Computed properties of Cu2InBSe4 (Aem2)

This crystal was modelled from Cu2InBSe4 (I-4) by rearranging the Cu and In atoms into a pattern of space group Aem2.

Structure relaxed by r2SCAN in the program VASP. Also run on that structure: the hybrid HSE06 (VASP). Relaxed separately: PBEsol (VASP).

Computing times, on virtual CPUs of a shared AMD EPYC server
Method | k-points | One run
r2SCAN (VASP) | 4×4×4 | 3.5 min on 16 CPUs
PBEsol (VASP) | 4×4×4 | 2.6 min on 6 CPUs
revTPSS (VASP) | 4×4×4 | 5.3 min on 12 CPUs
r2SCAN0 (VASP) | 2×2×2 | 3.7 min on 16 CPUs
HSE06 (VASP) | 2×2×2 | 3.6 min on 16 CPUs
One run is the wall time to compute the 16-atom cell from scratch, at fixed geometry with those k-points, plus any analysis of its bands, orbitals and charges, which differs between methods.

Optical values are for the mean permittivity over polarisations, from direct transitions, broadened by 0.1 eV or more, and lack excitons, local fields and phonons. They have a k-mesh of their own (6×6×6), which can leave them a few per cent off. For HSE06 they come from the transitions of r2SCAN, all moved by the difference between the direct gaps, which can jump by a few tenths of an eV where that gap changes its k-point or its bands. The onset of absorption is not the band gap. In tests on known crystals, it was typically 23% too low in PBEsol and 8% too low in r2SCAN, but 9% too high with the hybrid HSE06. In tests on transparent crystals, the index at 589 nm was typically 11% too high in PBEsol and 6% too high in r2SCAN, and 3 or 4% off with the hybrid HSE06.

data_Cu2InBSe4
_symmetry_space_group_name_H-M 'Aem2'
_symmetry_Int_Tables_number 39
_cell_length_a 7.832
_cell_length_b 7.823
_cell_length_c 10.796
_cell_angle_alpha 90
_cell_angle_beta 90
_cell_angle_gamma 90
loop_
_atom_site_label
_atom_site_fract_x
_atom_site_fract_y
_atom_site_fract_z
B1 0.2375 0.25 0.251
Cu1 0 0 0.4915
In1 0.5 0 0.009
Cu2 0.2242 0.25 0.7487
Se1 0.0352 0.25 0.369
Se2 0.4792 0.25 0.3468
Se3 0.228 0.0281 0.142

At 0 K, the machine-learned potential PET-OMat-S finds no imaginary vibration in a supercell of 64 atoms. In r2SCAN another ordering, of space group Fmm2, lies 36 meV/atom lower.

Property | r2SCAN | HSE06 | PBEsol
Band gap (eV) | 0.23 | 0.92 | 0.00
Formation energy (eV/atom) | −0.317 | n/a | −0.215
Volume per atom (Å³) | 20.67 | n/a | 20.25
Onset of strong absorption (10 per μm), in eV | 1.55 | 2.14 | n/a
Reflectance at 589 nm (%) | 32.6 | 32.7 | 30.6
Refractive index at 589 nm | 3.00 | 3.62 | 3.03

The r2SCAN gap is so narrow that the bands may be crossed or inverted. r2SCAN0 typically makes a semiconductor's gap 0.7 eV too wide. The hybrid r2SCAN0 in the program VASP disagrees on the band gap, giving 1.81 eV.